Relaxed structures: VWN2

In VWN2, one W atom in 8 was replaced by Mo or Sb. All runs used one cell of 32 atoms, in which the atoms and the lattice relaxed.

Mo substituting for W in VWN2 (Pmm2), 1 in 8, relaxed in PBEsol (VASP):
{"group": "Fmm2", "cell": {"a": 10.967, "b": 11.202, "c": 9.647}, "sites": [["Mo", "4a", 0, 0, 0.8726], ["N", "8d", 0.1249, 0, 0.2052], ["N", "8d", 0.1259, 0, 0.7042], ["N", "16e", 0.1247, 0.2498, 0.7054], ["N", "16e", 0.1249, 0.1249, 0.4618], ["N", "16e", 0.1258, 0.1256, 0.9624], ["V", "8c", 0, 0.1245, 0.627], ["V", "8c", 0, 0.1252, 0.1265], ["V", "16e", 0.25, 0.1248, 0.6265], ["W", "4a", 0, 0, 0.3727], ["W", "8b", 0.25, 0.25, 0.3732], ["W", "8c", 0, 0.2496, 0.873], ["W", "8d", 0.2494, 0, 0.8728]]}

Sb substituting for W in VWN2 (Pmm2), 1 in 8, relaxed in PBEsol (VASP):
{"group": "Fmm2", "cell": {"a": 11.121, "b": 11.285, "c": 9.703}, "sites": [["N", "8d", 0.121, 0, 0.2064], ["N", "8d", 0.1411, 0, 0.6984], ["N", "16e", 0.1236, 0.1261, 0.4617], ["N", "16e", 0.124, 0.2495, 0.206], ["N", "16e", 0.1368, 0.1301, 0.965], ["Sb", "4a", 0, 0, 0.867], ["V", "8c", 0, 0.1257, 0.1307], ["V", "8c", 0, 0.1304, 0.6227], ["V", "16e", 0.2493, 0.1266, 0.1261], ["W", "4a", 0, 0, 0.3746], ["W", "8b", 0.25, 0.25, 0.3746], ["W", "8c", 0, 0.248, 0.372], ["W", "8d", 0.2467, 0, 0.3735]]}
